Crystal record: ScZrNO2 (Imma)

This crystal was modelled from ScTiNO2 (Imma; itself made from LaTiNO2 by substitution) by replacing Ti by Zr.

How was it computed?
Structure relaxed by HSE06 in the program VASP. Relaxed separately: r2SCAN (VASP) and the machine-learned potential MACE-MPA-0.

Computing times, on virtual CPUs of a shared Intel Xeon server
Method | k-points | One run
HSE06 (VASP) | 3×3×3 | 4.6 min on 12 CPUs
r2SCAN (VASP) | 7×7×7 | 4.2 min on 2 CPUs
SCAN (VASP) | 7×7×7 | 2.2 min on 6 CPUs
TASK (VASP) | 7×7×7 | 41 min on 1 CPU
PBEsol0 (VASP) | 3×3×3 | 5 min on 8 CPUs
MACE-MPA-0 | n/a | under 1 s on 1 CPU
One run is the wall time to compute the 10-atom cell from scratch, at fixed geometry with those k-points, plus any analysis of its bands, orbitals and charges, which differs between methods. Semilocal runs correct the energies, forces and stresses of HSE06 (VASP) and PBEsol0 (VASP) for a coarse k-mesh, and a single run's time leaves them out.

A machine-learned potential finds that this structure, once disturbed, distorts and gains at least 144 meV per atom. Optical values are for the mean permittivity over polarisations, from direct transitions, broadened by 0.1 eV or more, and lack excitons, local fields and phonons. They have a k-mesh of their own (12×12×12), which can leave them a few per cent off. For HSE06 they come from its own bands, often on a coarser mesh. The onset of absorption is not the band gap. In tests on known crystals, it was typically 23% too low in PBEsol and 8% too low in r2SCAN, but 9% too high with the hybrid HSE06. In tests on transparent crystals, the index at 589 nm was typically 11% too high in PBEsol and 6% too high in r2SCAN, and 3 or 4% off with the hybrid HSE06. The HSE06 k-mesh is coarse, which can put its gap about 0.05 eV off.

What does the calculation predict?
Property | HSE06 | r2SCAN | MACE-MPA-0
Band gap (eV) | 1.29 | 0.66 | n/a
Formation energy (eV/atom) | −2.725 | −2.856 | −2.636
Volume per atom (Å³) | 12.33 | 12.44 | 12.83
Onset of strong absorption (10 per μm), in eV | 3.42 | 2.64 | n/a
Reflectance at 589 nm (%) | 18.6 | 23.4 | n/a
Refractive index at 589 nm | 2.51 | 2.87 | n/a

In HSE06 the gap is direct; the valence edge is mainly N p; the conduction edge is mainly Zr d and Sc d. The hybrid PBEsol0 in the program VASP disagrees on the band gap, giving 1.89 eV. PBEsol in the program VASP disagrees on the band gap, giving 0.26 eV.

What is known of its stability?
At 0 K, PBEsol in the program VASP finds it unstable, with imaginary vibration at the zone centre (down to 201i cm⁻¹).

Where are the atoms?
The crystal is orthorhombic, Imma (No. 74), with a = 5.655 Å, b = 8.109 Å, c = 5.377 Å. Its sites are N 4e (0, 1/4, 0.340); O 8g (1/4, 0.089, 3/4); Sc 4e (0, 3/4, 0.034); Zr 4b (0, 0, 1/2). Zr has 2 N at 2.20 and 4 O at 2.08 Å; Sc has 1 N at 2.01 and 4 O at 2.25 Å.